Cubic MgScInZn from first principles

MgScInZn was built from MgScAgZn (F-43m) by replacing Ag by In.

We optimised the atoms and lattice with plane-wave r2SCAN in our DFT code, keeping the symmetry. For comparison we relaxed it with PBEsol (our DFT code).

Computing times, on virtual CPUs of a shared AMD EPYC server
Method | k-points | One run
r2SCAN (our DFT code) | 10×10×10 | 21 s on 1 CPU
PBEsol (our DFT code) | 10×10×10 | 20 s on 1 CPU
r2SCAN+D3(BJ) (our DFT code) | 10×10×10 | 13 s on 1 CPU
HSE06 (our DFT code) | 8×8×8 | 32 s on 4 CPUs
One run is the wall time to compute the 4-atom cell from scratch, at fixed geometry with those k-points, plus any analysis of its bands, orbitals and charges, which differs between methods.

The plasma energy is the unscreened one, from the bands' slopes on the Fermi surface, which was sampled on a fine grid of its own, and not on the k-mesh. It is not the plasmon's energy, which is shifted by transitions between bands. Among metals that have been measured, Drude fits to optical data mostly come within 10% of such values for simple and noble metals. They are up to about 40% lower for transition metals and their compounds, and lower still for strongly correlated ones. The resistivity is only the part that phonons cause in a perfect, ordered crystal, by the Boltzmann equation with harmonic phonons and no thermal expansion. ABINIT's is scaled to our DFT code's PBEsol plasma energy. In tests, half of 74 compounds measured 1.1 to 2 times r2SCAN's value, or 1.2 to 2.1 times PBEsol's, in part from their defects. A quarter measured more, carbides often several times as much, and a few about a third less than was computed.

The crystal is cubic, F-43m (No. 216), with a = 6.828 Å. Its sites are Mg 4b (0, 0, 1/2); Sc 4a (0, 0, 0); Zn 4d (1/4, 1/4, 3/4); In 4c (1/4, 1/4, 1/4).

Formation energy (eV/atom): r2SCAN gives −0.315, PBEsol gives −0.289
Volume per atom (Å³): r2SCAN gives 19.89, PBEsol gives 19.47
Resistivity from phonons at 300 K (mean over directions), in μΩ cm: r2SCAN gives 18.1, PBEsol gives 17.2
Drude plasma energy (mean over directions), in eV: r2SCAN gives 4.05, PBEsol gives 3.92

It has no band gap in r2SCAN. It has none in HSE06 either.

At 0 K, r2SCAN finds no imaginary vibration in a supercell of 256 atoms.